Cd2Au3Si (R-3m)

This crystal was built from Mg2Ni3Si (R-3m) by replacing Mg by Cd, then replacing Ni by Au.

How was it computed?
The geometry is from r2SCAN (our DFT code, 500 eV cutoff) under symmetry constraints. Values from the hybrid HSE06 (our DFT code), PBEsol (our DFT code) and the machine-learned potential SevenNet-0 follow a separate relaxation.

Computing times, on virtual CPUs of a shared AMD EPYC server
Method | k-points | One run
r2SCAN (our DFT code) | 9×9×9 | 51 s on 1 CPU
r2SCAN (VASP) | 9×9×9 | not given
PBEsol (our DFT code) | 9×9×9 | 36 s on 1 CPU
MN12-L (VASP) | 9×9×9 | not given
rSCAN (VASP) | 9×9×9 | not given
HSE06 (our DFT code) | 9×9×9 | 68 s on 12 CPUs
SevenNet-0 | n/a | under 1 s on 1 CPU
One run is the wall time to compute the 6-atom cell from scratch, at fixed geometry with those k-points, plus any analysis of its bands, orbitals and charges, which differs between methods.

A machine-learned potential finds that this structure, once disturbed, distorts and gains at least 28 meV per atom. HSE06 tends to make a metal's bands too wide and its moments too large, so a GGA is often nearer to measurement. The density of states is a broadened average over interpolated bands, and can be 20% or more from the value at the Fermi level itself.

What does the calculation predict?
Property | r2SCAN | HSE06 | PBEsol | SevenNet-0
Formation energy (eV/atom) | −0.012 | −0.030 | −0.044 | −0.159
Volume per atom (Å³) | 18.44 | 18.44 | 17.98 | 19.43
Bulk modulus (GPa) | n/a | 109 | 121 | n/a
Density of states at E_F (states/eV per atom) | 0.35 | 0.27 | 0.33 | n/a
Highest phonon at Γ (cm⁻¹) | 313 | 314 | 327 | 294

It has no band gap in r2SCAN. It has none in HSE06 either.

What is known of its stability?
At 0 K, r2SCAN finds it unstable, with imaginary vibration at the zone centre (down to 55i cm⁻¹).

Where are the atoms?
The crystal is trigonal (R-3m). Its primitive cell in fractional coordinates:
a, b, c = 5.15, 5.15, 5.15 Å; α, β, γ = 66.78°, 66.78°, 66.78°
Cd 0.376 0.376 0.376
Cd 0.624 0.624 0.624
Si 0 0 0
Au 0 0 0.5
Au 0.5 0 0
Au 0 0.5 0